Monoclinic MgBe2Te3 from first principles

MgBe2Te3 was derived from MgBe2S3 (Cc) by replacing S by Te.

Method
Structure relaxed by r2SCAN in the program VASP. Also run on that structure: the hybrid HSE06 (VASP). Relaxed separately: PBEsol (VASP).

Computing times, on virtual CPUs of a shared Intel Xeon server
Method | k-points | One run
r2SCAN (VASP) | 5×5×4 | not given
PBEsol (VASP) | 5×5×4 | not given
mBJ (VASP) | 5×5×4 | not given
TASK (GPAW) | 5×5×4 | 11 min on 4 CPUs
HSE06 (VASP) | 3×3×2 | not given
RS-DDH (VASP) | 3×3×2 | not given
HSE06+BSE (VASP) | 4×4×4 | not given
One run is the wall time to compute the 12-atom cell from scratch, at fixed geometry with those k-points, plus any analysis of its bands, orbitals and charges, which differs between methods. One run of RS-DDH (VASP) leaves out the run for its permittivity. The time of a method with +BSE in its name includes its semilocal bands and screening, but not the run whose gap it borrows.

Spin-orbit coupling is left out of the properties listed below, though the crystal holds Te. The thermal expansion is from quasi-harmonic theory to first order, for the perfect crystal. Against 74 measured crystals, r2SCAN's mean coefficient was typically 10% off, and one time in ten 30% or more. PBEsol's was no worse, at 9% and 21%. The phonons were computed in supercells, with k-meshes of their own. The learned potential's expansion is only a rough guide: typically 10% off PBEsol's, and at times a third or more.

Structure
data_MgBe2Te3
_symmetry_space_group_name_H-M 'Cc'
_symmetry_Int_Tables_number 9
_cell_length_a 7.248
_cell_length_b 12.656
_cell_length_c 7.186
_cell_angle_alpha 90
_cell_angle_beta 108.61
_cell_angle_gamma 90
loop_
_atom_site_label
_atom_site_fract_x
_atom_site_fract_y
_atom_site_fract_z
Be1 0.499 0.0835 0.5067
Be2 0.0033 0.743 0.0075
Mg1 0.0002 0.0863 0.0013
Te1 0.1445 0.1009 0.4028
Te2 0.1395 0.7333 0.3742
Te3 0.0972 0.4198 0.3712

Properties
Property | r2SCAN | HSE06 | PBEsol
Band gap (eV) | 2.47 | 2.80 | 1.91
Formation energy (eV/atom) | −0.619 | n/a | −0.465
Volume per atom (Å³) | 26.03 | n/a | 25.44
Mean linear thermal expansion coefficient at 300 K (10⁻⁶/K) | 7.62 | n/a | 6.73

In r2SCAN the gap is indirect; the valence edge is mainly Te p; the conduction edge is mainly Be p, Te d and Te s. Excitons were added by the Bethe-Salpeter equation (HSE06+BSE, in VASP), on r2SCAN bands moved rigidly to the gap of HSE06. The equation's k-mesh and limited bands can put its refractive index 5% off, or 10% near the absorption edge. HSE06's gap is often 1 to 3 eV too narrow in a wide-gap crystal, and about 1 eV in a thin film, which puts the excitons too low by as much, and an index up to 15% too high. In HSE06+BSE, the mean refractive index at 589 nm is 2.91.

Stability
At 0 K, r2SCAN finds no imaginary vibration at the zone centre.